Hexagonal LaGaSn from first principles

This crystal was modelled from PuGa2 (P6/mmm) by making a 1 + 1 superlattice of Ga and Sn (0001) planes, then replacing Pu by La.

How was it computed?
PBEsol: plane-wave DFT (VASP), gave the structure
SevenNet-0: machine-learned potential, relaxed for itself
r2SCAN: meta-GGA DFT (VASP), at the PBEsol geometry

Computing times, on virtual CPUs of a shared Intel Xeon server
Method | k-points | One run
PBEsol (VASP) | 9×9×6 | 3.7 min on 1 CPU
r2SCAN (VASP) | 9×9×6 | 7.7 min on 1 CPU
v2-sregTM (VASP) | 9×9×6 | 5.5 min on 1 CPU
SevenNet-0 | n/a | under 1 s on 1 CPU
One run is the wall time to compute the 6-atom cell from scratch, at fixed geometry with those k-points, plus any analysis of its bands, orbitals and charges, which differs between methods.

The cell's proportions changed by 37% as it relaxed. A machine-learned potential finds that this structure, once disturbed, distorts and gains at least 60 meV per atom. Optical values are for the mean permittivity over polarisations, from direct transitions, broadened by 0.1 eV or more, and lack excitons, local fields and phonons. They have a k-mesh of their own (14×14×10), which can leave them a few per cent off. Free electrons have Gaussian fillings of 0.2 eV here, and an assumed damping of 0.1 eV. In tests on known metals, the reflectance of orange or red light was typically 5 points off, but up to 30 in coloured ones such as copper and gold. In tests on known crystals, the index and extinction at 193 nm were typically 0.1 off, and at times 0.6. The density of states is a broadened average over interpolated bands, and can be 20% or more from the value at the Fermi level itself.

Where are the atoms?
Hexagonal, P6/mmm (No. 191), with a = 4.635 Å, c = 8.347 Å
Sn 2c (1/3, 2/3, 0)
Ga 2d (1/3, 2/3, 1/2)
La 2e (0, 0, 0.258)

What is known of its stability?
At 0 K, SevenNet-0 finds it unstable, with imaginary vibration at the zone centre (down to 76i cm⁻¹).

What does the calculation predict?
Property | PBEsol | SevenNet-0 | r2SCAN
Formation energy (eV/atom) | −0.581 | −0.574 | n/a
Volume per atom (Å³) | 25.88 | 27.11 | n/a
Reflectance at 589 nm (%) | 59.7 | n/a | 59.2
Refractive index at 589 nm | 3.08 | n/a | 2.66
Extinction coefficient at 193 nm | 2.32 | n/a | 2.41
Bulk modulus (GPa) | n/a | 44 | n/a
Density of states at E_F (states/eV per atom) | 0.36 | n/a | 0.32

It has no band gap in PBEsol.